Computed properties of AuCu2GeTe4 (I-42m)

The starting structure is a calculated one from the Alexandria database (agm004785373).

We optimised the atoms and lattice with plane-wave r2SCAN in VASP, keeping the symmetry. For comparison we relaxed it with PBEsol (VASP) and the machine-learned potential PET-MAD-S 1.6.

Computing times, on virtual CPUs of a shared Intel Xeon server
Method | k-points | One run
r2SCAN (VASP) | 8×8×8 | not given
r2SCAN (GPAW) | 8×8×8 | 3.5 min on 8 CPUs
PBEsol (VASP) | 8×8×8 | not given
MVS (VASP) | 8×8×8 | not given
HSE06 (VASP) | 6×6×6 | not given
PET-MAD-S 1.6 | n/a | under 1 s on 1 CPU
One run is the wall time to compute the 8-atom cell from scratch, at fixed geometry with those k-points, plus any analysis of its bands, orbitals and charges, which differs between methods. HSE06 (VASP) takes its exact exchange from every second k-point along each axis.

The density of states is a broadened average over interpolated bands, and can be 20% or more from the value at the Fermi level itself.

The crystal is tetragonal (I-42m). Its primitive cell in POSCAR format:
AuCu2GeTe4
1.0
-3.0297 -3.0297 5.9717
3.0297 3.0297 5.9717
-3.0297 3.0297 -5.9717
Cu Ge Te Au
2 1 4 1
Direct
0.25 0.75 0.5
0.75 0.25 0.5
0.5 0.5 0
0.1201 0.6118 0
0.3882 0.3882 0.5083
0.6118 0.1201 0
0.8799 0.8799 0.4917
0 0 0

Method | Formation energy (eV/atom) | Volume per atom (Å³) | Bulk modulus (GPa) | Density of states at E_F (states/eV per atom)
r2SCAN | −0.117 | 27.41 | n/a | 0.45
PBEsol | −0.053 | 26.82 | n/a | 0.43
PET-MAD-S 1.6 | −0.109 | 27.50 | 56 | n/a

It has no band gap in r2SCAN, and the states at the Fermi level are mainly Te p and Cu d. It has none in HSE06 either.

At 0 K, PET-MAD-S 1.6 finds no imaginary vibration in a supercell of 64 atoms.